Relaxed structures: RbHg4As3

The amount of Se in RbHg4As3 was varied, by putting it in place of one As atom (1-fold site) in cells of 32 and 16 atoms. In each cell the atoms and the lattice relaxed.

Se substituting for As (1-fold site) in RbHg4As3 (P4/mmm), 8.33% Se, relaxed in PBE (VASP):
{"group": "I4mm", "cell": {"a": 10.69, "c": 16.08}, "sites": [["As", "2a", 0, 0, 0.0783], ["As", "2a", 0, 0, 0.3938], ["As", "2a", 0, 0, 0.9206], ["As", "4b", 0, 0.5, 0.0737], ["As", "4b", 0, 0.5, 0.4187], ["As", "8c", 0.2478, 0.2478, 0.7317], ["Hg", "8d", 0, 0.2503, 0.88], ["Hg", "8d", 0, 0.252, 0.1368], ["Hg", "8d", 0, 0.2547, 0.3267], ["Hg", "8d", 0, 0.2601, 0.6892], ["Rb", "8c", 0.2196, 0.2196, 0.5048], ["Se", "2a", 0, 0, 0.5455]]}

Se substituting for As (1-fold site) in RbHg4As3 (P4/mmm), 16.7% Se, relaxed in PBE (VASP):
{"group": "I4mm", "cell": {"a": 7.476, "c": 16.684}, "sites": [["As", "2a", 0, 0, 0.1536], ["As", "2a", 0, 0, 0.6737], ["As", "2a", 0, 0, 0.8235], ["As", "4b", 0, 0.5, 0.4768], ["Hg", "8c", 0.2399, 0.2399, 0.9191], ["Hg", "8c", 0.245, 0.245, 0.6008], ["Rb", "4b", 0, 0.5, 0.2584], ["Se", "2a", 0, 0, 0.2994]]}
